Relaxed structures: Ta3TiC2Sn2

Films of Ta3TiC2Sn2 with (11-20) faces were cut to different thicknesses. Each has the bulk's composition, and bare surfaces. The in-plane lattice was held at the bulk's, and all atoms relaxed.

The (11-20) surface of Ta3TiC2Sn2 (P3m1), 4.8 Å film, relaxed in r2SCAN:
24
Lattice="13.6422 0 0 0 5.6101 0 0 0 16.2008" pbc="T T F"
Sn 9.126 2.455 6.078
Ta 6.809 0.838 6.513
Sn 2.29 1.245 6.536
Ta 11.462 0.881 6.597
Ti 13.451 2.908 6.572
C 5.825 4.629 6.58
C 12.434 4.679 6.622
Ta 4.771 2.849 6.688
Ti 13.633 0.031 8.1
Sn 9.117 0.148 8.1
C 5.897 1.79 8.1
C 12.512 1.942 8.1
Ta 7.119 3.665 8.1
Ta 11.203 3.734 8.1
Sn 2.244 3.856 8.1
Ta 4.593 5.578 8.1
Ta 4.771 2.849 9.513
Ta 11.462 0.881 9.604
Ti 13.451 2.908 9.629
C 5.825 4.629 9.621
C 12.434 4.679 9.579
Ta 6.809 0.838 9.688
Sn 2.29 1.245 9.664
Sn 9.126 2.455 10.123

The (11-20) surface of Ta3TiC2Sn2 (P3m1), 4.8 Å film, relaxed in PBEsol:
24
Lattice="13.6688 0 0 0 5.5479 0 0 0 16.2008" pbc="T T F"
Sn 9.144 2.469 6.139
Ta 6.831 0.834 6.534
Ta 11.477 0.872 6.616
Sn 2.289 1.193 6.55
Ti 13.5 2.879 6.592
C 5.83 4.579 6.58
C 12.474 4.629 6.624
Ta 4.757 2.818 6.688
Ti 13.664 0.035 8.1
Sn 9.136 0.12 8.1
C 5.884 1.782 8.1
C 12.552 1.91 8.1
Ta 7.105 3.626 8.1
Ta 11.249 3.681 8.1
Sn 2.246 3.807 8.1
Ta 4.603 5.521 8.1
Ta 4.757 2.818 9.513
Ta 11.477 0.872 9.585
Ti 13.5 2.879 9.608
C 5.83 4.579 9.621
C 12.474 4.629 9.577
Ta 6.831 0.834 9.667
Sn 2.289 1.193 9.651
Sn 9.144 2.469 10.061

The (11-20) surface of Ta3TiC2Sn2 (P3m1), 6.4 Å film, relaxed in r2SCAN:
32
Lattice="13.6422 0 0 0 5.6101 0 0 0 17.8011" pbc="T T F"
Sn 9.144 2.532 6.194
Sn 2.311 1.192 6.319
C 5.727 4.676 6.546
Ta 11.503 0.849 6.623
Ta 6.744 0.881 6.581
Ta 4.695 2.86 6.612
Ti 13.534 2.887 6.565
C 12.544 4.693 6.609
Sn 2.271 3.819 7.873
Sn 9.132 5.579 7.917
Ti 0.044 0.027 8.117
Ta 4.533 0.015 8.097
C 12.566 1.872 8.136
Ta 6.932 3.696 8.081
Ta 11.375 3.713 8.083
C 5.738 1.852 8.179
C 5.738 4.657 9.622
Ta 6.932 0.89 9.72
Ta 11.375 0.908 9.718
Ti 0.044 2.832 9.684
Ta 4.533 2.82 9.704
C 12.566 4.677 9.665
Sn 2.271 1.014 9.928
Sn 9.132 2.774 9.884
Ta 4.695 0.054 11.189
Ti 13.534 0.082 11.236
C 12.544 1.888 11.192
Ta 6.744 3.686 11.221
Ta 11.503 3.654 11.178
C 5.727 1.871 11.255
Sn 2.311 3.997 11.483
Sn 9.144 5.337 11.607

The (11-20) surface of Ta3TiC2Sn2 (P3m1), 6.4 Å film, relaxed in PBEsol:
32
Lattice="13.6688 0 0 0 5.5479 0 0 0 17.8011" pbc="T T F"
Sn 9.161 2.551 6.269
Sn 2.305 1.132 6.388
Ta 6.77 0.873 6.607
Ta 4.684 2.824 6.635
Ti 13.579 2.859 6.6
C 5.735 4.621 6.559
C 12.579 4.643 6.616
Ta 11.512 0.839 6.659
Sn 2.269 3.781 7.898
Sn 9.148 5.499 7.929
Ti 0.045 0.03 8.123
Ta 4.542 0.011 8.106
C 12.606 1.855 8.141
Ta 6.935 3.659 8.091
Ta 11.412 3.675 8.097
C 5.743 1.833 8.178
C 5.743 4.607 9.623
Ta 6.935 0.885 9.71
Ta 11.412 0.901 9.704
Ti 0.045 2.804 9.678
Ta 4.542 2.785 9.695
C 12.606 4.629 9.66
Sn 2.269 1.007 9.903
Sn 9.148 2.725 9.873
Ta 11.512 3.613 11.142
Ta 4.684 0.05 11.166
Ti 13.579 0.085 11.201
C 5.735 1.847 11.242
C 12.579 1.869 11.185
Ta 6.77 3.647 11.194
Sn 2.305 3.906 11.413
Sn 9.161 5.325 11.533

The (11-20) surface of Ta3TiC2Sn2 (P3m1), 8.0 Å film, relaxed in r2SCAN:
40
Lattice="13.6422 0 0 0 5.6101 0 0 0 19.4015" pbc="T T F"
Sn 9.125 2.543 6.213
Sn 2.319 1.184 6.305
Ta 6.737 0.876 6.59
Ta 4.698 2.861 6.599
Ti 13.537 2.881 6.571
C 5.721 4.673 6.574
C 12.548 4.705 6.641
Ta 11.506 0.881 6.651
Sn 2.274 3.788 7.899
Sn 9.132 5.557 7.907
Ti 0.083 0.025 8.092
C 12.6 1.883 8.141
Ta 6.936 3.713 8.117
Ta 11.37 3.719 8.085
Ta 4.505 5.608 8.115
C 5.711 1.861 8.159
Ta 6.847 0.912 9.701
Ta 11.447 0.897 9.701
Sn 2.256 1.065 9.701
Sn 9.153 2.683 9.701
Ta 4.574 2.824 9.701
Ti 13.634 2.837 9.701
C 5.717 4.668 9.701
C 12.572 4.666 9.701
C 5.711 1.861 11.242
Ti 0.083 0.025 11.31
C 12.6 1.883 11.261
Ta 6.936 3.713 11.285
Ta 11.37 3.719 11.316
Ta 4.505 5.608 11.286
Sn 2.274 3.788 11.502
Sn 9.132 5.557 11.495
Ta 6.737 0.876 12.811
Ta 11.506 0.881 12.75
Ta 4.698 2.861 12.803
Ti 13.537 2.881 12.831
C 5.721 4.673 12.828
C 12.548 4.705 12.761
Sn 2.319 1.184 13.097
Sn 9.125 2.543 13.189

The (11-20) surface of Ta3TiC2Sn2 (P3m1), 8.0 Å film, relaxed in PBEsol:
40
Lattice="13.6688 0 0 0 5.5479 0 0 0 19.4015" pbc="T T F"
Sn 9.146 2.555 6.28
Sn 2.312 1.133 6.359
Ta 6.765 0.867 6.624
Ta 4.685 2.831 6.63
Ti 13.58 2.852 6.607
C 5.729 4.621 6.588
Ta 11.52 0.864 6.682
C 12.581 4.651 6.653
Sn 2.27 3.751 7.922
Sn 9.151 5.488 7.928
Ti 0.076 0.029 8.11
Ta 6.94 3.678 8.132
Ta 11.409 3.674 8.106
Ta 4.514 5.547 8.131
C 5.719 1.844 8.168
C 12.633 1.861 8.151
Ta 6.861 0.904 9.701
Ta 11.474 0.891 9.701
Sn 2.255 1.037 9.701
Sn 9.172 2.658 9.701
Ti 0.004 2.803 9.701
Ta 4.569 2.791 9.701
C 5.723 4.616 9.701
C 12.607 4.616 9.701
C 5.719 1.844 11.233
Ti 0.076 0.029 11.291
C 12.633 1.861 11.25
Ta 6.94 3.678 11.269
Ta 11.409 3.674 11.295
Ta 4.514 5.547 11.271
Sn 2.27 3.751 11.48
Sn 9.151 5.488 11.473
Ta 11.52 0.864 12.719
C 12.581 4.651 12.748
Ta 6.765 0.867 12.778
Ta 4.685 2.831 12.772
Ti 13.58 2.852 12.794
C 5.729 4.621 12.814
Sn 2.312 1.133 13.043
Sn 9.146 2.555 13.121
